Relaxed structures: InGa3As2Sb2

The amount of Ge in InGa3As2Sb2 was varied, by putting it in place of one As atom in cells of 32 and 16 atoms. In each cell the atoms and the lattice relaxed.

InGa3As2Sb2 (Cmm2), relaxed in r2SCAN (our DFT code):
{"group": "Cmm2", "cell": {"a": 8.489, "b": 8.518, "c": 6.018}, "sites": [["As", "4e", 0, 0.2401, 0.2581], ["Ga", "2a", 0, 0, 0.0164], ["Ga", "4c", 0.25, 0.25, 0.4836], ["In", "2b", 0, 0.5, 0.0193], ["Sb", "4d", 0.2422, 0, 0.7405]]}

InGa3As2Sb2 (Cmm2), relaxed in PBEsol (our DFT code):
{"group": "Cmm2", "cell": {"a": 8.455, "b": 8.494, "c": 6.002}, "sites": [["As", "4e", 0, 0.2403, 0.258], ["Ga", "2a", 0, 0, 0.017], ["Ga", "4c", 0.25, 0.25, 0.4835], ["In", "2b", 0, 0.5, 0.0193], ["Sb", "4d", 0.2421, 0, 0.7404]]}

InGa3As2Sb2 (Cmm2), relaxed in GAM (VASP):
{"group": "Cmm2", "cell": {"a": 8.747, "b": 8.769, "c": 6.204}, "sites": [["As", "4e", 0, 0.2415, 0.2573], ["Ga", "2a", 0, 0, 0.0164], ["Ga", "4c", 0.25, 0.25, 0.4849], ["In", "2b", 0, 0.5, 0.0167], ["Sb", "4d", 0.2424, 0, 0.7413]]}

InGa3As2Sb2 (Cmm2), relaxed in r2SCAN+SOC (our DFT code):
{"group": "Cmm2", "cell": {"a": 8.485, "b": 8.52, "c": 6.021}, "sites": [["As", "4e", 0, 0.2402, 0.258], ["Ga", "2a", 0, 0, 0.0167], ["Ga", "4c", 0.25, 0.25, 0.4835], ["In", "2b", 0, 0.5, 0.0194], ["Sb", "4d", 0.2422, 0, 0.7404]]}

InGa3As2Sb2 (Cmm2), relaxed in HSE06 (our DFT code):
{"group": "Cmm2", "cell": {"a": 8.478, "b": 8.518, "c": 6.026}, "sites": [["As", "4e", 0, 0.2413, 0.2574], ["Ga", "2a", 0, 0, 0.0168], ["Ga", "4c", 0.25, 0.25, 0.4844], ["In", "2b", 0, 0.5, 0.0167], ["Sb", "4d", 0.2419, 0, 0.7415]]}

Ge substituting for As in InGa3As2Sb2 (Cmm2), 12.5% Ge, relaxed in r2SCAN (our DFT code):
32
Lattice="-8.4677 -0.0003 -6.0221 8.4677 -0.0003 -6.0221 0 -8.5214 6.0216" pbc="T T T"
Sb 2.038 -0.01 -10.476
Ga -2.125 -2.13 -8.941
Ga 2.143 -2.124 -8.898
As -0.009 -2.046 -7.587
In 4.234 -0.034 -6.184
In 0.009 -4.257 -6.144
In -4.234 -0.012 -6.128
Ga 0.006 -0.001 -6.129
Sb -2.065 -8.513 -4.462
Sb 2.196 -4.269 -4.456
Sb 6.272 -4.269 -4.456
Sb -6.293 -4.249 -4.457
Sb -2.175 -4.249 -4.457
Sb -2.038 -0.01 -4.454
Ga -6.344 -6.385 -2.912
Ga -2.124 -6.385 -2.912
Ga 2.118 -6.396 -2.909
Ga 6.35 -6.396 -2.909
Ga -2.143 -2.124 -2.876
Ga 2.125 -2.129 -2.918
As -0.001 -6.475 -1.554
Ge -4.234 -2.226 -1.557
As 4.234 -2.215 -1.552
As 0.009 -2.045 -1.565
As -4.234 -6.322 -1.54
As 4.234 -6.303 -1.54
In -0.009 -4.257 -0.122
Ga 4.234 -4.256 -0.097
Ga -4.234 -4.234 -0.134
Ga -0.006 -0.001 -0.107
Sb 2.065 -8.513 1.56
As 0.001 -6.475 4.468

Ge substituting for As in InGa3As2Sb2 (Cmm2), 12.5% Ge, relaxed in PBEsol (our DFT code):
32
Lattice="-8.4457 -0.0012 -6.0059 8.4457 -0.0012 -6.0059 0 -8.4888 6.0042" pbc="T T T"
Sb 2.031 -0.012 -10.449
Ga -2.121 -2.123 -8.915
Ga 2.134 -2.118 -8.873
As -0.009 -2.04 -7.569
In 4.223 -0.034 -6.168
In 0.01 -4.244 -6.129
In -4.223 -0.013 -6.11
Ga 0.007 -0.003 -6.114
Sb -2.061 -8.481 -4.453
Sb 2.191 -4.254 -4.446
Sb 6.255 -4.254 -4.446
Sb -6.278 -4.233 -4.447
Sb -2.167 -4.233 -4.447
Sb -2.031 -0.011 -4.443
Ga -6.328 -6.361 -2.901
Ga -2.118 -6.361 -2.901
Ga 2.112 -6.373 -2.899
Ga 6.333 -6.373 -2.899
Ga -2.134 -2.116 -2.867
Ga 2.121 -2.121 -2.909
As -0.001 -6.451 -1.552
Ge -4.223 -2.218 -1.556
As 0.009 -2.039 -1.563
As -4.223 -6.299 -1.536
As 4.223 -6.28 -1.537
As 4.223 -2.206 -1.549
Ga -4.223 -4.222 -0.132
In -0.01 -4.242 -0.123
Ga 4.223 -4.239 -0.096
Ga -0.007 -0.002 -0.108
Sb 2.061 -8.479 1.553
As 0.001 -6.45 4.454

Ge substituting for As in InGa3As2Sb2 (Cmm2), 12.5% Ge, relaxed in GAM (VASP):
32
Lattice="-8.7451 -0.0005 -6.212 8.7451 -0.0005 -6.212 0 -8.7742 6.2113" pbc="T T T"
Sb 2.107 -0.008 -10.815
Ga -2.197 -2.194 -9.226
Ga 2.199 -2.187 -9.192
As -0.013 -2.119 -7.821
In 4.373 -0.016 -6.351
In 0.008 -4.386 -6.32
In -4.373 -0.014 -6.306
Ga 0.003 -0.001 -6.321
Sb -2.128 -8.769 -4.609
Sb -6.499 -4.379 -4.605
Sb -2.246 -4.379 -4.605
Sb 2.264 -4.395 -4.603
Sb 6.481 -4.395 -4.603
Sb -2.107 -0.007 -4.603
Ga -6.554 -6.577 -3.009
Ga -2.191 -6.577 -3.009
Ga 2.184 -6.584 -3.008
Ga 6.561 -6.584 -3.008
Ga -2.199 -2.186 -2.98
Ga 2.197 -2.194 -3.014
As -0.001 -6.656 -1.599
As -4.373 -6.525 -1.589
As 4.373 -6.497 -1.591
Ge -4.373 -2.278 -1.602
As 4.373 -2.269 -1.598
As 0.013 -2.118 -1.609
Ga -4.373 -4.375 -0.129
In -0.008 -4.385 -0.108
Ga 4.373 -4.381 -0.099
Ga -0.003 0 -0.109
Sb 2.128 -8.768 1.603
As 0.001 -6.655 4.613

Ge substituting for As in InGa3As2Sb2 (Cmm2), 12.5% Ge, relaxed in HSE06 (our DFT code):
32
Lattice="-8.4782 -0.0018 -6.0413 8.4782 -0.0018 -6.0413 0 -8.5242 6.0388" pbc="T T T"
Sb 2.041 -0.011 -10.514
Ga -2.128 -2.133 -8.969
Ga 2.142 -2.129 -8.93
As -0.01 -2.051 -7.61
In 0.01 -4.262 -6.162
Ga 0.006 -0.003 -6.15
In 4.239 -0.032 -6.194
In -4.239 -0.013 -6.144
Sb -2.067 -8.518 -4.479
Sb -6.303 -4.253 -4.477
Sb -2.175 -4.253 -4.477
Sb 2.196 -4.272 -4.472
Sb 6.282 -4.272 -4.472
Sb -2.041 -0.01 -4.472
Ga -6.352 -6.389 -2.922
Ga -2.126 -6.389 -2.922
Ga 2.12 -6.401 -2.919
Ga 6.358 -6.401 -2.919
Ga -2.142 -2.127 -2.889
Ga 2.128 -2.132 -2.927
As -0.002 -6.474 -1.56
Ge -4.239 -2.221 -1.563
As 4.239 -2.212 -1.556
As 0.01 -2.05 -1.569
As -4.239 -6.328 -1.547
As 4.239 -6.309 -1.548
In -0.01 -4.26 -0.12
Ga 4.239 -4.259 -0.098
Ga -4.239 -4.24 -0.131
Ga -0.006 -0.001 -0.109
Sb 2.067 -8.516 1.562
As 0.002 -6.472 4.481

Ge substituting for As in InGa3As2Sb2 (Cmm2), 25% Ge, relaxed in r2SCAN (our DFT code):
16
Lattice="-8.4682 0 0 4.2341 -4.2599 6.0245 4.2341 4.2572 6.0225" pbc="T T T"
Sb -6.442 -0.02 1.566
Sb -2.027 -0.02 1.566
Ga -2.121 2.129 3.099
Ga 2.121 2.129 3.099
Ga -2.141 -2.12 3.161
Ga 2.141 -2.12 3.161
Ge -4.234 -2.239 4.457
As 0 -2.042 4.464
As 0 2.051 4.471
As -4.234 2.208 4.476
In -4.234 -0.043 5.849
Ga 0 -0.001 5.933
Sb -2.075 0.022 7.586
Sb 2.075 0.022 7.586
Ga 0 0.02 11.91
In 4.234 0.005 11.945

Ge substituting for As in InGa3As2Sb2 (Cmm2), 25% Ge, relaxed in PBEsol (our DFT code):
16
Lattice="-8.4449 0 0 4.2224 -4.2476 6.0043 4.2224 4.2413 5.9999" pbc="T T T"
Sb -6.427 -0.02 1.559
Sb -2.018 -0.02 1.559
Ga -2.113 2.122 3.089
Ga 2.113 2.122 3.089
Ga -2.131 -2.111 3.151
Ga 2.131 -2.111 3.151
Ge -4.222 -2.238 4.437
As 0 -2.037 4.452
As 0 2.045 4.456
As -4.222 2.195 4.458
In -4.222 -0.047 5.826
Ga 0 0 5.914
Sb -2.072 0.021 7.559
Sb 2.072 0.021 7.559
Ga 0 0.013 11.865
In 4.222 0.002 11.906

Ge substituting for As in InGa3As2Sb2 (Cmm2), 25% Ge, relaxed in GAM (VASP):
16
Lattice="-8.7579 0 0 4.379 -4.3977 6.2181 4.379 4.3912 6.2134" pbc="T T T"
Sb -6.658 -0.021 1.606
Sb -2.1 -0.021 1.606
Ga -2.19 2.192 3.186
Ga 2.19 2.192 3.186
Ga -2.203 -2.184 3.251
Ga 2.203 -2.184 3.251
Ge -4.379 -2.295 4.61
As 0 -2.121 4.614
As 0 2.12 4.614
As -4.379 2.267 4.615
In -4.379 -0.022 6.067
Ga 0 -0.004 6.127
Sb -2.143 0.018 7.827
Sb 2.143 0.018 7.827
Ga 0 0.007 12.296
In 4.379 -0.007 12.337

Ge substituting for As in InGa3As2Sb2 (Cmm2), 25% Ge, relaxed in r2SCAN+SOC (our DFT code):
16
Lattice="-8.4619 0 0 4.2309 -4.2649 6.0286 4.2309 4.2554 6.0219" pbc="T T T"
Sb -6.438 -0.02 1.567
Sb -2.024 -0.02 1.567
Ga -2.118 2.129 3.1
Ga 2.118 2.129 3.1
Ga -2.138 -2.12 3.16
Ga 2.138 -2.12 3.16
Ge -4.231 -2.246 4.459
As 0 -2.046 4.469
As 0 2.049 4.474
As -4.231 2.202 4.477
In -4.231 -0.046 5.85
Ga 0 -0.004 5.934
Sb -2.074 0.016 7.59
Sb 2.074 0.016 7.59
Ga 0 0.015 11.908
In 4.231 0 11.948

Ge substituting for As in InGa3As2Sb2 (Cmm2), 25% Ge, relaxed in HSE06 (our DFT code):
16
Lattice="-8.4845 0 0 4.2423 -4.2689 6.0333 4.2423 4.2641 6.0299" pbc="T T T"
Sb -6.452 -0.019 1.567
Sb -2.033 -0.019 1.567
Ga -2.124 2.132 3.102
Ga 2.124 2.132 3.102
Ga -2.141 -2.124 3.162
Ga 2.141 -2.124 3.162
Ge -4.242 -2.242 4.465
As 0 -2.052 4.473
As 0 2.06 4.478
As -4.242 2.208 4.481
In -4.242 -0.037 5.865
Ga 0 -0.001 5.938
Sb -2.078 0.019 7.594
Sb 2.078 0.019 7.594
Ga 0 0.012 11.929
In 4.242 0.002 11.966
